Trigonal Ti3Hf5C4 from first principles

This crystal was modelled from Ti3Ta5C4 (P3m1; itself made from Ti3C2Si by substitution) by replacing Ta by Hf.

How was it computed?
PBE: plane-wave DFT (VASP), gave the structure
PET-OMat-S: machine-learned potential, relaxed for itself

Computing times, on virtual CPUs of a shared server
Method | k-points | One run
PBE (VASP) | 12×12×2 | 11 min on 2 CPUs
PET-OMat-S | n/a | under 1 s on 1 CPU
One run is the wall time to compute the 12-atom cell from scratch, at fixed geometry with those k-points, plus any analysis of its bands, orbitals and charges, which differs between methods.

The density of states is a broadened average over interpolated bands, and can be 20% or more from the value at the Fermi level itself. The formation energy's elemental references include diamond-cubic C.

What does the calculation predict?
Method | Formation energy (eV/atom) | Volume per atom (Å³) | Bulk modulus (GPa) | Density of states within 0.4 eV of E_F (states/eV per atom)
PBE | −0.634 | 14.98 | n/a | 0.60
PET-OMat-S | −0.621 | 14.95 | 136 | n/a

It has no band gap in PBE, and the states at the Fermi level are mainly Hf d and Ti d.

What is known of its stability?
At 0 K, PET-OMat-S finds no imaginary vibration in a supercell of 48 atoms.

Where are the atoms?
data_Ti3Hf5C4
_symmetry_space_group_name_H-M 'P3m1'
_symmetry_Int_Tables_number 156
_cell_length_a 3.184
_cell_length_b 3.184
_cell_length_c 20.484
_cell_angle_alpha 90
_cell_angle_beta 90
_cell_angle_gamma 120
loop_
_atom_site_label
_atom_site_fract_x
_atom_site_fract_y
_atom_site_fract_z
C1 0.6667 0.3333 0.4236
C2 0 0 0.9459
C3 0.6667 0.3333 0.0697
C4 0 0 0.5609
Ti1 0 0 0.3714
Ti2 0 0 0.1213
Ti3 0.3333 0.6667 0.0066
Hf1 0.3333 0.6667 0.7531
Hf2 0.3333 0.6667 0.2468
Hf3 0.6667 0.3333 0.8849
Hf4 0.6667 0.3333 0.6224
Hf5 0.3333 0.6667 0.4934